Monoclinic Na3Cu5O4 from first principles

Na3Cu5O4 was derived from In3Cu5O4 (Cm; itself made from Cu2O by substitution) by replacing In by Na.

Quantum ESPRESSO relaxed the cell in PBEsol, with GBRV 1.5 ultrasoft PBEsol pseudopotentials, cutoffs of 50 Ry for the orbitals and 400 Ry for the density, and Gaussian smearing of 0.1 eV. That geometry also served for PBE+D3(BJ) (VASP). A copy was also relaxed with the machine-learned potential MACE-MPA-0.

Computing times, on virtual CPUs of a shared server
Method | k-points | One run
PBEsol (Quantum ESPRESSO) | 7×7×3 | 4.3 min on 8 CPUs
PBE+D3(BJ) (VASP) | 7×7×3 | not given
MACE-MPA-0 | n/a | under 1 s on 1 CPU
One run is the wall time to compute the 12-atom cell from scratch, at fixed geometry with those k-points, plus any analysis of its bands, orbitals and charges, which differs between methods.

An atom moved by 1.2 Å as the cell relaxed, so its bonds may not be those that it was built with.

Property | Method and value
Band gap (eV) | PBEsol gives 0.88, PBE+D3(BJ) gives 0.91
Formation energy (eV/atom) | PBEsol gives −0.761, MACE-MPA-0 gives −0.862
Volume per atom (Å³) | PBEsol gives 13.63, MACE-MPA-0 gives 14.38
Bulk modulus (GPa) | MACE-MPA-0 gives 59
Harmonic-mean electron mass (m_e) | PBE+D3(BJ) gives 1.035

In PBEsol the gap is nearly direct; the valence edge is mainly Cu d.

At 0 K, MACE-MPA-0 finds no imaginary vibration in a supercell of 48 atoms.

The crystal is monoclinic (Cm). Its primitive cell in POSCAR format:
Na3Cu5O4
1.0
2.8573 -3.015 0.1289
2.8573 3.015 0.1289
0.4241 0 9.5138
O Cu Na
4 5 3
Direct
0.5227 0.5227 0.753
0.0053 0.0053 0.9736
0.576 0.576 0.2712
0.0594 0.0594 0.5084
0.7762 0.2481 0.8521
0.2481 0.7762 0.8521
0.814 0.814 0.649
0.2657 0.2657 0.6469
0.7777 0.7777 0.1175
0.5772 0.0692 0.3883
0.0692 0.5772 0.3883
0.3085 0.3085 0.0996